Relaxed structures: Sn2Si3Ge5

In Sn2Si3Ge5, one Si atom in 9 (site 1 of 2) was replaced by B or Al. All runs used one cell of 30 atoms, in which the atoms and the lattice relaxed.

Sn2Si3Ge5 (I-4m2), relaxed in PBEsol (GPAW):
{"group": "I-4m2", "cell": {"a": 4.075, "c": 28.971}, "sites": [["Ge", "2c", 0, 0.5, 0.25], ["Ge", "4f", 0, 0.5, 0.0465], ["Ge", "4f", 0, 0.5, 0.6391], ["Si", "2a", 0, 0, 0], ["Si", "4e", 0, 0, 0.4069], ["Sn", "4e", 0, 0, 0.1948]]}

B substituting for Si (site 1 of 2) in Sn2Si3Ge5 (I-4m2), 1 in 9, relaxed in PBEsol (GPAW):
{"group": "F222", "cell": {"a": 5.691, "b": 17.087, "c": 28.875}, "sites": [["B", "4a", 0, 0, 0], ["Ge", "4c", 0.25, 0.25, 0.25], ["Ge", "8h", 0.25, 0.25, 0.0456], ["Ge", "8h", 0.25, 0.25, 0.636], ["Ge", "8i", 0.25, 0.0837, 0.75], ["Ge", "16k", 0.2248, 0.0746, 0.9593], ["Ge", "16k", 0.2449, 0.0832, 0.3632], ["Si", "8f", 0, 0.1623, 0.5], ["Si", "8g", 0, 0, 0.4111], ["Si", "16k", 0.0019, 0.164, 0.9095], ["Sn", "8g", 0, 0, 0.1935], ["Sn", "16k", 0.0008, 0.1674, 0.6938]]}

Al substituting for Si (site 1 of 2) in Sn2Si3Ge5 (I-4m2), 1 in 9, relaxed in PBEsol (GPAW):
{"group": "F222", "cell": {"a": 5.765, "b": 17.318, "c": 29.112}, "sites": [["Al", "4a", 0, 0, 0], ["Ge", "4c", 0.25, 0.25, 0.25], ["Ge", "8h", 0.25, 0.25, 0.046], ["Ge", "8h", 0.25, 0.25, 0.6395], ["Ge", "8i", 0.25, 0.0828, 0.75], ["Ge", "16k", 0.2443, 0.0848, 0.5466], ["Ge", "16k", 0.2472, 0.0831, 0.1384], ["Si", "8f", 0, 0.1674, 0.5], ["Si", "8g", 0, 0, 0.4069], ["Si", "16k", 0.0036, 0.1673, 0.9072], ["Sn", "8g", 0, 0, 0.1947], ["Sn", "16k", 0.0009, 0.1659, 0.3052]]}
